LaCuO2 (Pmma)

LaCuO2 was derived from LaAuS2 (Pmma) by replacing Au by Cu, then replacing S by O.

r2SCAN: meta-GGA DFT (our DFT code), gave the structure
HSE06: hybrid DFT (VASP), relaxed for itself
PBEsol: plane-wave DFT (our DFT code), relaxed for itself

Computing times, on virtual CPUs of a shared AMD EPYC server
Method | k-points | One run
r2SCAN (our DFT code) | 5×5×5 | 28 s on 1 CPU
r2SCAN (VASP) | 5×5×5 | not given
PBEsol (our DFT code) | 5×5×5 | 17 s on 1 CPU
r2SCAN (our DFT code, second run) | 5×5×5 | 17 s on 1 CPU
PBEsol0 (our DFT code) | 3×3×3 | 32 s on 1 CPU
HSE06 (VASP) | 3×3×3 | not given
One run is the wall time to compute the 8-atom cell from scratch, at fixed geometry with those k-points, plus any analysis of its bands, orbitals and charges, which differs between methods. Semilocal runs correct the energies, forces and stresses of PBEsol0 (our DFT code) and HSE06 (VASP) for a coarse k-mesh, and a single run's time leaves them out.

A machine-learned potential finds that this structure, once disturbed, distorts and gains at least 125 meV per atom. The HSE06 k-mesh is coarse, which can put its gap about 0.05 eV off.

The crystal is orthorhombic (Pmma). Its primitive cell in POSCAR format:
LaCuO2
1.0
5.1517 0 0
0 5.0358 0
0 0 4.9945
O La Cu
4 2 2
Direct
0.75 0 0.7472
0.25 0 0.2528
0.75 0.5 0.2563
0.25 0.5 0.7437
0.75 0 0.2654
0.25 0 0.7346
0.5 0.5 0
0 0.5 0

Band gap (eV): r2SCAN gives 0.51, HSE06 gives 1.59, PBEsol gives 0.25
Formation energy (eV/atom): r2SCAN gives −2.199, HSE06 gives −2.146, PBEsol gives −2.036
Volume per atom (Å³): r2SCAN gives 16.20, HSE06 gives 16.17, PBEsol gives 15.72
Harmonic-mean electron mass (m_e): r2SCAN gives 0.639, HSE06 gives 0.584

In r2SCAN the gap is indirect; the valence edge is mainly Cu d; the conduction edge is mainly La d. The hybrid PBEsol0 in our DFT code disagrees on the band gap, giving 2.17 eV. Local-orbital vdW-DF2 in the program SIESTA disagrees on the volume per atom, giving 17.38 Å³. MS0 in the program VASP has no result, as its relaxation didn't settle in 14 steps.

A sample of this composition has been made, with a cell that fits R-3m (Miyasaka et al., 2009).

At 0 K, r2SCAN finds it unstable, with imaginary vibration at the zone centre (down to 78i cm⁻¹).